Relaxed structures: MoS2

In MoS2, every S atom was replaced by Se or Te. Each began in the structure of MoS2, and the atoms and the lattice relaxed within its symmetry.

MoSe2 (R3m), relaxed in rev-vdW-DF2 (VASP):
{"group": "R3m", "cell": {"a": 3.307, "c": 19.457}, "sites": [["Mo", "3a", 0, 0, 0.9997], ["Se", "3a", 0, 0, 0.247], ["Se", "3a", 0, 0, 0.4192]]}

MoSe2 (R3m), held on the lattice of MoS2, relaxed in rev-vdW-DF2 (VASP):
{"group": "R3m", "cell": {"a": 3.17, "c": 18.385}, "sites": [["Mo", "3a", 0, 0, 0.0003], ["Se", "3a", 0, 0, 0.5742], ["Se", "3a", 0, 0, 0.7595]]}
